Computed properties of InGaSeTe (Ima2)

The starting structure is that of InGaSe2 (I4/mcm), with 1/2 of the Se replaced by Te in one ordered arrangement.

PBEsol: plane-wave DFT (VASP), gave the structure
MACE-MPA-0: machine-learned potential, relaxed for itself

Computing times, on virtual CPUs of a shared server
Method | k-points | One run
PBEsol (VASP) | 5×5×5 | 4.5 min on 1 CPU
MACE-MPA-0 | n/a | under 1 s on 1 CPU
One run is the wall time to compute the 8-atom cell from scratch, at fixed geometry with those k-points, plus any analysis of its bands, orbitals and charges, which differs between methods.

A machine-learned potential finds that this structure, once disturbed, distorts and gains at least 9 meV per atom.

data_InGaSeTe
_symmetry_space_group_name_H-M 'Ima2'
_symmetry_Int_Tables_number 46
_cell_length_a 6.452
_cell_length_b 8.136
_cell_length_c 8.11
_cell_angle_alpha 90
_cell_angle_beta 90
_cell_angle_gamma 90
loop_
_atom_site_label
_atom_site_fract_x
_atom_site_fract_y
_atom_site_fract_z
Ga1 0 0 0.742
Se1 0.25 0.3397 0.0829
In1 0 0 0.2481
Te1 0.25 0.6816 0.427

Ga has 2 Se at 2.44 and 2 Te at 2.65 Å.

At 0 K, MACE-MPA-0 finds it unstable, with imaginary vibration at the zone centre (down to 39i cm⁻¹).

Formation energy (eV/atom): PBEsol gives −0.356, MACE-MPA-0 gives −0.413
Volume per atom (Å³): PBEsol gives 26.61, MACE-MPA-0 gives 29.52

It has no band gap in PBEsol.